Relaxed structures: Ga3AlP2As2

The amount of Si in strained Ga3AlP2As2 was varied, by putting it in place of one Ga atom (site 3 of 3) in cells of 32 and 16 atoms. In each cell the atoms and the lattice normal to the strained plane relaxed.

Ga3AlP2As2 (Pm), under +1.6% of biaxial strain in the (001) plane (on the ordered crystal's own axes), relaxed in PBE (VASP):
{"group": "Pm", "cell": {"a": 5.703, "b": 4.04, "c": 7.899, "beta": 90.03}, "sites": [["Al", "1b", 0.4932, 0.5, 0.2425], ["As", "1a", 0.7472, 0, 0.2462], ["As", "1b", 0.2493, 0.5, 0.503], ["Ga", "1a", 0.0096, 0, 0.9932], ["Ga", "1a", 0.9927, 0, 0.5075], ["Ga", "1b", 0.5095, 0.5, 0.757], ["P", "1a", 0.7491, 0, 0.7543], ["P", "1b", 0.2494, 0.5, 0.9965]]}

Si substituting for Ga (site 3 of 3) in Ga3AlP2As2 (Pm), under +1.6% of biaxial strain in the (001) plane (on the ordered crystal's own axes), 8.33% Si, relaxed in PBE (VASP):
32
Lattice="0 -5.721 -7.8702 0 5.6854 -7.8393 8.0797 -5.7032 -0.0154" pbc="T T T"
As 6.08 -4.325 -11.761
As 2.02 1.401 -11.767
Ga 4.061 -5.766 -11.72
As 2.02 -4.274 -11.709
Ga 0.03 -0.083 -11.734
Ga 4.01 -0.083 -11.734
Ga 6.063 -8.537 -9.784
P 4.052 -7.168 -9.798
Si 2.02 -2.8 -9.771
Ga 6.057 -2.833 -9.769
P 0.066 -1.513 -9.778
P 3.973 -1.513 -9.778
P 8.068 -1.465 -9.783
Ga 4.063 -5.643 -7.956
P 2.02 -4.245 -7.962
P 6.079 -4.315 -7.891
Ga 0.027 0.038 -7.902
Ga 4.012 0.038 -7.902
P 2.02 1.407 -7.857
P 6.041 1.388 -7.876
Al 6.059 -8.61 -5.977
As 4.039 -7.151 -5.959
Al 2.02 -2.873 -5.977
Al 6.06 -2.907 -5.962
As 8.078 -7.155 -5.929
As 4.042 -1.451 -5.914
Al 2.02 2.828 -5.938
As 0.001 4.255 -5.928
Ga 8.059 -5.748 -3.866
As 6.039 -4.307 -3.906
Ga 2.02 -2.788 -1.913
Ga 8.057 -5.625 -0.101

Si substituting for Ga (site 3 of 3) in Ga3AlP2As2 (Pm), under +1.6% of biaxial strain in the (001) plane (on the ordered crystal's own axes), 16.7% Si, relaxed in PBE (VASP):
16
Lattice="4.0399 -5.7032 -0.0122 4.0399 5.7032 0.0122 -4.0399 0.0133 7.817" pbc="T T T"
Al 2.02 -2.871 1.921
As 4.034 -1.43 1.919
Al 2.02 2.85 1.857
As 4.045 4.273 1.931
As 2.02 1.441 3.909
As 2.02 -4.265 4.012
Ga 0.037 -0.047 3.984
Ga 4.003 -0.047 3.984
Si 2.02 -2.744 5.916
P 0.058 -1.497 5.903
Ga 2.02 2.911 5.926
P -0.058 4.206 5.915
Ga 0.03 0.072 7.742
Ga 4.01 0.072 7.742
P -2.02 1.476 7.702
P 2.02 1.437 7.819
